Relaxed structures: MgCd3SSe3

The amount of In in MgCd3SSe3 was varied, by putting it in place of one Cd atom (site 1 of 3) in cells of 32 and 16 atoms. In each cell the atoms and the lattice relaxed.

MgCd3SSe3 (Pm), relaxed in PBEsol:
{"group": "Pm", "cell": {"a": 6.891, "b": 4.238, "c": 7.322, "beta": 90.01}, "sites": [["Cd", "1a", 0.0046, 0, 0.6743], ["Cd", "1b", 0.0036, 0.5, 0.1594], ["Cd", "1b", 0.4874, 0.5, 0.8338], ["Mg", "1a", 0.5051, 0, 0.3323], ["S", "1b", 0.1202, 0.5, 0.8321], ["Se", "1a", 0.132, 0, 0.3343], ["Se", "1a", 0.6221, 0, 0.6644], ["Se", "1b", 0.6216, 0.5, 0.1695]]}

In substituting for Cd (site 1 of 3) in MgCd3SSe3 (Pm), 8.33% In, relaxed in r2SCAN:
32
Lattice="-6.9862 0 -7.3808 6.9939 0 -7.388 -6.9901 -8.5665 0.0036" pbc="T T T"
Se -2.638 -2.138 -13.492
Mg -3.463 -4.274 -12.319
Se 0.952 -0.012 -12.303
Se -2.612 -4.271 -9.866
Se -2.656 -0.001 -9.873
Se 4.378 -0.012 -9.869
Cd -6.985 -4.26 -9.807
Cd 0.086 -4.281 -9.804
Cd 0.005 -0.023 -9.811
Cd -10.565 -6.425 -8.603
S -6.176 -6.425 -8.633
In -3.595 -6.425 -8.619
Cd 3.399 -2.157 -8.594
S -6.146 -2.148 -8.618
Cd -3.591 -2.126 -8.591
S 0.844 -2.135 -8.622
Cd -6.999 -6.425 -6.192
Cd 0.073 -6.425 -6.193
Cd -6.967 -2.143 -6.202
Cd 0.023 -2.14 -6.205
Se -9.658 -6.425 -6.1
Se -2.622 -6.425 -6.112
Se -2.642 -2.145 -6.108
Se -6.047 -8.559 -4.937
Se -6.047 -4.291 -4.937
Mg -3.474 -4.272 -4.923
Se 0.949 -4.271 -4.918
Mg -3.467 -0.01 -4.935
Mg 3.516 -0.012 -4.927
Se -2.66 -4.282 -2.489
Cd 0.083 -0.003 -2.419
S -6.143 -6.425 -1.233

In substituting for Cd (site 1 of 3) in MgCd3SSe3 (Pm), 8.33% In, relaxed in PBEsol:
32
Lattice="-6.934 0 -7.3289 6.9441 0 -7.3384 -6.9391 -8.5097 0.0048" pbc="T T T"
Se -2.609 -2.125 -13.412
Mg -3.438 -4.25 -12.239
Se 0.928 -0.008 -12.218
Se -2.593 -4.24 -9.783
Se -2.623 0 -9.792
Se 4.346 -0.015 -9.788
Cd 0.085 -4.256 -9.727
Cd -6.922 -4.231 -9.732
Cd 0.018 -0.024 -9.736
S -6.113 -6.382 -8.572
In -3.56 -6.382 -8.564
S -6.101 -2.13 -8.559
S 0.838 -2.124 -8.564
Cd -10.49 -6.382 -8.547
Cd -3.572 -2.105 -8.53
Cd 3.368 -2.15 -8.535
Cd 0.073 -6.382 -6.161
Cd -6.913 -2.127 -6.163
Cd 0.026 -2.128 -6.168
Se -9.57 -6.382 -6.075
Cd -6.934 -6.382 -6.15
Se -2.601 -6.382 -6.086
Se -2.614 -2.129 -6.078
Se -6.022 -8.506 -4.895
Se -6.022 -4.259 -4.895
Mg -3.452 -4.239 -4.887
Se 0.923 -4.247 -4.884
Mg -3.443 -0.005 -4.905
Mg 3.487 -0.016 -4.891
Se -2.628 -4.255 -2.459
Cd 0.079 0.001 -2.394
S -6.095 -6.382 -1.227

In substituting for Cd (site 1 of 3) in MgCd3SSe3 (Pm), 16.7% In, relaxed in r2SCAN:
16
Lattice="-7.0179 -4.2907 0.0001 7.0179 -4.2907 -0.0001 -0.0001 -4.2907 7.4132" pbc="T T T"
Cd 0.083 -6.436 1.204
Cd -0.032 -2.145 1.188
Se -2.592 -6.436 1.337
Se 4.321 -6.436 1.28
Se 0.959 -8.607 2.46
Mg -3.481 -4.301 2.465
Se 0.959 -4.265 2.46
Mg 3.537 -4.281 2.465
Se 4.379 -8.623 4.893
Se -2.639 -8.54 4.893
Cd 0.036 -8.586 4.966
Cd 0.036 -4.286 4.966
S 0.838 -10.727 6.164
Cd -3.616 -6.436 6.19
S 0.767 -6.436 6.171
In 3.415 -6.436 6.202

In substituting for Cd (site 1 of 3) in MgCd3SSe3 (Pm), 16.7% In, relaxed in PBEsol:
16
Lattice="-6.9462 -4.2715 0.0072 6.9462 -4.2715 -0.0072 -0.0076 -4.2715 7.3686" pbc="T T T"
Cd 0.07 -6.407 1.189
Cd -0.011 -2.136 1.177
Se -2.585 -6.407 1.311
Se 4.29 -6.407 1.256
Mg -3.459 -4.275 2.449
Mg 3.487 -4.268 2.442
Se 0.914 -8.56 2.45
Se 0.914 -4.254 2.45
Se 4.333 -8.607 4.869
Se -2.613 -8.478 4.876
Cd 0.045 -8.538 4.951
Cd 0.045 -4.276 4.951
S 0.803 -10.679 6.127
S 0.798 -6.407 6.14
In 3.416 -6.407 6.134
Cd -3.611 -6.407 6.17
